Relaxed structures: NaMnSb

A uniaxial stress strained NaMnSb along [100]. Positive strain is tensile. The atoms and the rest of the lattice relaxed, so that the only stress is the imposed one.

NaMnSb (P4/nmm), spin-polarized, relaxed in HSE06:
{"group": "P4/nmm", "origin": 2, "cell": {"a": 4.756, "c": 7.208}, "sites": [["Mn", "2b", 0.25, 0.75, 0.5], ["Na", "2a", 0.25, 0.75, 0], ["Sb", "2c", 0.25, 0.25, 0.7135]]}

NaMnSb (P4/nmm), spin-polarized, relaxed in PBEsol:
{"group": "P4/nmm", "origin": 2, "cell": {"a": 4.559, "c": 7.113}, "sites": [["Mn", "2b", 0.25, 0.75, 0.5], ["Na", "2a", 0.25, 0.75, 0], ["Sb", "2c", 0.25, 0.25, 0.7031]]}

NaMnSb (P4/nmm), spin-polarized, relaxed in r2SCAN:
{"group": "P4/nmm", "origin": 2, "cell": {"a": 4.703, "c": 7.16}, "sites": [["Mn", "2b", 0.25, 0.75, 0.5], ["Na", "2a", 0.25, 0.75, 0], ["Sb", "2c", 0.25, 0.25, 0.7104]]}

NaMnSb (P4/nmm), spin-polarized, relaxed in B3LYP:
{"group": "P4/nmm", "origin": 2, "cell": {"a": 4.803, "c": 7.242}, "sites": [["Mn", "2b", 0.25, 0.75, 0.5], ["Na", "2a", 0.25, 0.75, 0], ["Sb", "2c", 0.25, 0.25, 0.713]]}

NaMnSb (P4/nmm), -0.5% uniaxial strain along [100], spin-polarized, relaxed in HSE06:
{"group": "Pmmn", "origin": 2, "cell": {"a": 4.737, "b": 4.759, "c": 7.217}, "sites": [["Mn", "2a", 0.25, 0.25, 0.4996], ["Na", "2a", 0.25, 0.25, 0.0007], ["Sb", "2b", 0.25, 0.75, 0.2863]]}

NaMnSb (P4/nmm), -0.5% uniaxial strain along [100], spin-polarized, relaxed in PBEsol:
{"group": "Pmmn", "origin": 2, "cell": {"a": 4.537, "b": 4.561, "c": 7.127}, "sites": [["Mn", "2a", 0.25, 0.25, 0.4991], ["Na", "2a", 0.25, 0.25, 0.001], ["Sb", "2b", 0.25, 0.75, 0.2967]]}

NaMnSb (P4/nmm), -0.5% uniaxial strain along [100], spin-polarized, relaxed in r2SCAN:
{"group": "Pmmn", "origin": 2, "cell": {"a": 4.68, "b": 4.706, "c": 7.172}, "sites": [["Mn", "2a", 0.25, 0.25, 0.4994], ["Na", "2a", 0.25, 0.25, 0.0008], ["Sb", "2b", 0.25, 0.75, 0.2894]]}

NaMnSb (P4/nmm), -1% uniaxial strain along [100], spin-polarized, relaxed in HSE06:
{"group": "Pmmn", "origin": 2, "cell": {"a": 4.713, "b": 4.762, "c": 7.228}, "sites": [["Mn", "2a", 0.25, 0.25, 0.499], ["Na", "2a", 0.25, 0.25, 0.0014], ["Sb", "2b", 0.25, 0.75, 0.2861]]}

NaMnSb (P4/nmm), -1% uniaxial strain along [100], spin-polarized, relaxed in PBEsol:
{"group": "Pmmn", "origin": 2, "cell": {"a": 4.514, "b": 4.564, "c": 7.141}, "sites": [["Mn", "2a", 0.25, 0.25, 0.4982], ["Na", "2a", 0.25, 0.25, 0.002], ["Sb", "2b", 0.25, 0.75, 0.2965]]}

NaMnSb (P4/nmm), -1% uniaxial strain along [100], spin-polarized, relaxed in r2SCAN:
{"group": "Pmmn", "origin": 2, "cell": {"a": 4.656, "b": 4.708, "c": 7.184}, "sites": [["Mn", "2a", 0.25, 0.25, 0.4987], ["Na", "2a", 0.25, 0.25, 0.0016], ["Sb", "2b", 0.25, 0.75, 0.2892]]}

NaMnSb (P4/nmm), -1.5% uniaxial strain along [100], spin-polarized, relaxed in HSE06:
{"group": "Pmmn", "origin": 2, "cell": {"a": 4.689, "b": 4.765, "c": 7.239}, "sites": [["Mn", "2a", 0.25, 0.25, 0.4982], ["Na", "2a", 0.25, 0.25, 0.0021], ["Sb", "2b", 0.25, 0.75, 0.2859]]}

NaMnSb (P4/nmm), -1.5% uniaxial strain along [100], spin-polarized, relaxed in PBEsol:
{"group": "Pmmn", "origin": 2, "cell": {"a": 4.491, "b": 4.566, "c": 7.156}, "sites": [["Mn", "2a", 0.25, 0.25, 0.4973], ["Na", "2a", 0.25, 0.25, 0.003], ["Sb", "2b", 0.25, 0.75, 0.2962]]}

NaMnSb (P4/nmm), -1.5% uniaxial strain along [100], spin-polarized, relaxed in r2SCAN:
{"group": "Pmmn", "origin": 2, "cell": {"a": 4.633, "b": 4.711, "c": 7.195}, "sites": [["Mn", "2a", 0.25, 0.25, 0.4979], ["Na", "2a", 0.25, 0.25, 0.0025], ["Sb", "2b", 0.25, 0.75, 0.289]]}

NaMnSb (P4/nmm), -1.5% uniaxial strain along [100], spin-polarized, relaxed in B3LYP:
{"group": "Pmmn", "origin": 2, "cell": {"a": 4.732, "b": 4.812, "c": 7.275}, "sites": [["Mn", "2a", 0.25, 0.25, 0.4984], ["Na", "2a", 0.25, 0.25, 0.0022], ["Sb", "2b", 0.25, 0.75, 0.2864]]}

NaMnSb (P4/nmm), -1.5% uniaxial strain along [100], other dimensions held, spin-polarized, relaxed in HSE06:
{"group": "Pmmn", "origin": 2, "cell": {"a": 4.689, "b": 4.761, "c": 7.199}, "sites": [["Mn", "2a", 0.25, 0.25, 0.4983], ["Na", "2a", 0.25, 0.25, 0.002], ["Sb", "2b", 0.25, 0.75, 0.2856]]}

NaMnSb (P4/nmm), -1.5% uniaxial strain along [100], other dimensions held, spin-polarized, relaxed in PBEsol:
{"group": "Pmmn", "origin": 2, "cell": {"a": 4.491, "b": 4.559, "c": 7.113}, "sites": [["Mn", "2a", 0.25, 0.25, 0.4975], ["Na", "2a", 0.25, 0.25, 0.0027], ["Sb", "2b", 0.25, 0.75, 0.2959]]}

NaMnSb (P4/nmm), -1.5% uniaxial strain along [100], other dimensions held, spin-polarized, relaxed in r2SCAN:
{"group": "Pmmn", "origin": 2, "cell": {"a": 4.633, "b": 4.703, "c": 7.159}, "sites": [["Mn", "2a", 0.25, 0.25, 0.498], ["Na", "2a", 0.25, 0.25, 0.0025], ["Sb", "2b", 0.25, 0.75, 0.2886]]}
